Monoclinic InGa3P2Sb2 from first principles

The starting structure is that of GaP (P6_3mc), with 1/2 of the P replaced by Sb and 1/4 of the Ga replaced by In in one ordered arrangement.

PBE: plane-wave DFT (VASP), gave the structure
MACE-MPA-0: machine-learned potential, relaxed for itself

Computing times, on virtual CPUs of a shared server
Method | k-points | One run
PBE (VASP) | 5×9×5 | 3.3 min on 4 CPUs
r2SCAN+D3(BJ) (VASP) | 5×9×5 | 5.5 min on 8 CPUs
MACE-MPA-0 | n/a | under 1 s on 1 CPU
One run is the wall time to compute the 8-atom cell from scratch, at fixed geometry with those k-points, plus any analysis of its bands, orbitals and charges, which differs between methods.

The density of states is a broadened average over interpolated bands, and can be 20% or more from the value at the Fermi level itself. The formation energy's elemental references include orthorhombic P.

The crystal is monoclinic (Pm). Its primitive cell in extended XYZ format, in Å:
8
Lattice="6.8717 0 -0.019 0 4.1831 0 -0.0199 0 7.3797" pbc="T T T"
P 0.835 0 5.944
P 4.267 2.092 5.002
Ga 3.299 0 5.985
Ga 6.729 2.092 5.021
Ga 3.582 2.092 2.69
In 0.133 0 1.005
Sb 0.942 2.092 2.624
Sb 4.211 0 1.181

Property | Method and value
Formation energy (eV/atom) | PBE gives −0.162, MACE-MPA-0 gives −0.187
Volume per atom (Å³) | PBE gives 26.52, MACE-MPA-0 gives 26.56
Bulk modulus (GPa) | MACE-MPA-0 gives 54
Density of states at E_F (states/eV per atom) | PBE gives 0.05

It has no band gap in PBE. Local-orbital PBE+D3 in the program CP2K has no result, as it failed a test of convergence.

At 0 K, MACE-MPA-0 finds no imaginary vibration in a supercell of 32 atoms.